Relaxed structures: Ru

The amount of Ag in Ru was varied, by putting it in place of one Ru atom in cells of 36, 24 and 16 atoms. In each cell the atoms and the lattice relaxed.

Ru (P63/mmc), relaxed in r2SCAN+SOC:
{"group": "P6_3/mmc", "cell": {"a": 2.703, "c": 4.265}, "sites": [["Ru", "2c", "1/3", "2/3", 0.25]]}

Ag substituting for Ru in Ru (P63/mmc), 2.78% Ag, relaxed in r2SCAN:
{"group": "P-6m2", "cell": {"a": 8.118, "c": 8.561}, "sites": [["Ag", "1a", 0, 0, 0], ["Ru", "1b", 0, 0, 0.5], ["Ru", "1c", "1/3", "2/3", 0], ["Ru", "1d", "1/3", "2/3", 0.5], ["Ru", "1e", "2/3", "1/3", 0], ["Ru", "1f", "2/3", "1/3", 0.5], ["Ru", "6l", 0.0004, 0.3394, 0], ["Ru", "6m", 0, 0.335, 0.5], ["Ru", "6n", 0.1109, 0.5555, 0.2506], ["Ru", "6n", 0.1125, 0.2251, 0.2561], ["Ru", "6n", 0.4442, 0.2221, 0.2508]]}

Ag substituting for Ru in Ru (P63/mmc), 2.78% Ag, relaxed in PBEsol:
{"group": "P-6m2", "cell": {"a": 8.08, "c": 8.528}, "sites": [["Ag", "1a", 0, 0, 0], ["Ru", "1b", 0, 0, 0.5], ["Ru", "1c", "1/3", "2/3", 0], ["Ru", "1d", "1/3", "2/3", 0.5], ["Ru", "1e", "2/3", "1/3", 0], ["Ru", "1f", "2/3", "1/3", 0.5], ["Ru", "6l", 0.0003, 0.339, 0], ["Ru", "6m", 0.0001, 0.3349, 0.5], ["Ru", "6n", 0.111, 0.5555, 0.2505], ["Ru", "6n", 0.1125, 0.2249, 0.2557], ["Ru", "6n", 0.4443, 0.2221, 0.2508]]}

Ag substituting for Ru in Ru (P63/mmc), 2.78% Ag, relaxed in HSE06:
{"group": "P-6m2", "cell": {"a": 8.064, "c": 8.492}, "sites": [["Ag", "1a", 0, 0, 0], ["Ru", "1b", 0, 0, 0.5], ["Ru", "1c", "1/3", "2/3", 0], ["Ru", "1d", "1/3", "2/3", 0.5], ["Ru", "1e", "2/3", "1/3", 0], ["Ru", "1f", "2/3", "1/3", 0.5], ["Ru", "6l", 0.0003, 0.3399, 0], ["Ru", "6m", 0.0001, 0.3354, 0.5], ["Ru", "6n", 0.1108, 0.5554, 0.2506], ["Ru", "6n", 0.1126, 0.2253, 0.2568], ["Ru", "6n", 0.4443, 0.2221, 0.2512]]}

Ag substituting for Ru in Ru (P63/mmc), 4.17% Ag, relaxed in r2SCAN:
{"group": "R32", "cell": {"a": 9.388, "c": 12.845}, "sites": [["Ag", "3b", 0, 0, 0.5], ["Ru", "6c", 0, 0, 0.1665], ["Ru", "9d", 0, 0.1662, 0], ["Ru", "9d", 0, 0.666, 0], ["Ru", "9e", 0, 0.5, 0.5], ["Ru", "18f", 0.0007, 0.1686, 0.6703], ["Ru", "18f", 0.0043, 0.5024, 0.8327]]}

Ag substituting for Ru in Ru (P63/mmc), 4.17% Ag, relaxed in PBEsol:
{"group": "R32", "cell": {"a": 9.343, "c": 12.797}, "sites": [["Ag", "3a", 0, 0, 0], ["Ru", "6c", 0, 0, 0.3335], ["Ru", "9d", 0, 0.5, 0], ["Ru", "9e", 0, 0.1662, 0.5], ["Ru", "9e", 0, 0.6661, 0.5], ["Ru", "18f", 0.0006, 0.1685, 0.17], ["Ru", "18f", 0.0041, 0.5023, 0.3327]]}

Ag substituting for Ru in Ru (P63/mmc), 4.17% Ag, relaxed in HSE06:
{"group": "R32", "cell": {"a": 9.327, "c": 12.742}, "sites": [["Ag", "3b", 0, 0, 0.5], ["Ru", "6c", 0, 0, 0.1665], ["Ru", "9d", 0, 0.1662, 0], ["Ru", "9d", 0, 0.6659, 0], ["Ru", "9e", 0, 0.4999, 0.5], ["Ru", "18f", 0.001, 0.1688, 0.6708], ["Ru", "18f", 0.0047, 0.5025, 0.8325]]}

Ag substituting for Ru in Ru (P63/mmc), 6.25% Ag, relaxed in r2SCAN:
{"group": "Fmm2", "cell": {"a": 8.592, "b": 10.843, "c": 9.404}, "sites": [["Ag", "4a", 0, 0, 0.9573], ["Ru", "4a", 0, 0, 0.4586], ["Ru", "8b", 0.25, 0.25, 0.2932], ["Ru", "8c", 0, 0.1266, 0.2108], ["Ru", "8c", 0, 0.1275, 0.705], ["Ru", "8c", 0, 0.2464, 0.4583], ["Ru", "8d", 0.2444, 0, 0.2896], ["Ru", "16e", 0.2445, 0.1262, 0.5426]]}

Ag substituting for Ru in Ru (P63/mmc), 6.25% Ag, relaxed in PBEsol:
{"group": "Fmm2", "cell": {"a": 8.557, "b": 10.791, "c": 9.357}, "sites": [["Ag", "4a", 0, 0, 0.9574], ["Ru", "4a", 0, 0, 0.4585], ["Ru", "8b", 0.25, 0.25, 0.293], ["Ru", "8c", 0, 0.1265, 0.2107], ["Ru", "8c", 0, 0.1273, 0.7053], ["Ru", "8c", 0, 0.2466, 0.4583], ["Ru", "8d", 0.2448, 0, 0.2897], ["Ru", "16e", 0.2449, 0.1261, 0.5425]]}

Ag substituting for Ru in Ru (P63/mmc), 6.25% Ag, relaxed in r2SCAN+SOC:
{"group": "Fmm2", "cell": {"a": 8.593, "b": 10.844, "c": 9.405}, "sites": [["Ag", "4a", 0, 0, 0.9574], ["Ru", "4a", 0, 0, 0.4586], ["Ru", "8b", 0.25, 0.25, 0.2932], ["Ru", "8c", 0, 0.1266, 0.2109], ["Ru", "8c", 0, 0.1275, 0.7051], ["Ru", "8c", 0, 0.2463, 0.4582], ["Ru", "8d", 0.2445, 0, 0.2896], ["Ru", "16e", 0.2445, 0.1262, 0.5425]]}

Ag substituting for Ru in Ru (P63/mmc), 6.25% Ag, relaxed in HSE06:
{"group": "Fmm2", "cell": {"a": 8.529, "b": 10.765, "c": 9.349}, "sites": [["Ag", "4a", 0, 0, 0.957], ["Ru", "4a", 0, 0, 0.4587], ["Ru", "8b", 0.25, 0.25, 0.2934], ["Ru", "8c", 0, 0.1267, 0.2111], ["Ru", "8c", 0, 0.128, 0.7041], ["Ru", "8c", 0, 0.2461, 0.4583], ["Ru", "8d", 0.2439, 0, 0.2896], ["Ru", "16e", 0.2438, 0.1261, 0.5428]]}
